Nd4Ni3Si (R32)

The starting structure is that of Li4Pt3Si (R32), with Li replaced by Nd, and Pt replaced by Ni.

Method
VASP relaxed the atoms and the lattice in PBE, with PBE PAW potentials (Si, Ni_pv, Nd_3), a 520 eV cutoff, Gaussian smearing of 0.1 eV and 5×5×5 k-points along the computed cell's own vectors. The spins are collinear and spin–orbit coupling is left out, so no moment has an orbital part. An atom's moment is the part within a sphere round it, so the atoms' moments needn't add up to the cell's.

Computing times, on virtual CPUs of a shared server
Method | k-points | Work | Runs | Total CPU time
PBE (VASP) | 5×5×5 | 1 cell of 16 atoms, relaxed | 4 | 6.9 h
A total includes any relaxation, mostly from another method's geometry, and further runs for band edges, spin states, other properties or references, whose cells and meshes can differ.

The atoms moved far, or the cell changed much in shape, as it relaxed. So its bonds may not be those of the starting structure. The 4f electrons of Nd are frozen in the core, as in Nd³⁺, so no computed moment includes theirs. By Hund's rules the free ion has 3.27 μB, from spin and orbit together, and a crystal's field can lower that. The PBE formation energy is against the pure elements, each relaxed by the same method, and has no fitted corrections. In a test on known compounds, such values lay typically 0.05 eV per atom from measured enthalpies, and over 0.18 in one case of ten. It doesn't show whether the crystal is stable against other compounds.

Structure
The crystal is trigonal (R32). Its 16-atom cell in fractional coordinates:
a, b, c = 9.316, 9.316, 9.316 Å; α, β, γ = 44.66°, 44.66°, 44.66°
Si 0.8157 0.8157 0.8157
Si 0.1843 0.1843 0.1843
Ni 0.8641 0.5 0.1359
Ni 0.1359 0.8641 0.5
Ni 0.5 0.1359 0.8641
Ni 0.2044 0 0.7956
Ni 0.7956 0.2044 0
Ni 0 0.7956 0.2044
Nd 0.3133 0.3133 0.3133
Nd 0.6867 0.6867 0.6867
Nd 0.627 0.8542 0.2371
Nd 0.2371 0.627 0.8542
Nd 0.8542 0.2371 0.627
Nd 0.7629 0.1458 0.373
Nd 0.1458 0.373 0.7629
Nd 0.373 0.7629 0.1458

Spin moments in μB, without the 4f electrons of Nd, in the same order of atoms:
PBE: 0.00 0.00 0.00 0.00 0.00 0.00 0.00 0.00 0.00 0.00 0.00 0.00 0.00 0.00 0.00 0.00

Results
Property | Method and value
Net spin moment of the 16-atom cell, without the 4f electrons of Nd | PBE gives 0.00 μB
Formation energy | PBE gives −0.301 eV/atom
Volume | PBE gives 22.71 Å³ per atom

In PBE the state given has no atom with a moment of 0.1 μB or more, and no gap or one of under 0.1 eV. Its spins started with sizes of 1.5 μB on Ni. The crystal was first relaxed from a start with parallel spins, and two other patterns of signs were then tried at that geometry. Both ended with much the same moments as the first. An order that wasn't tried may lie lower. The relaxation kept the symmetry of the atoms and their starting spins. Any distortions of under 0.02 Å were then averaged out.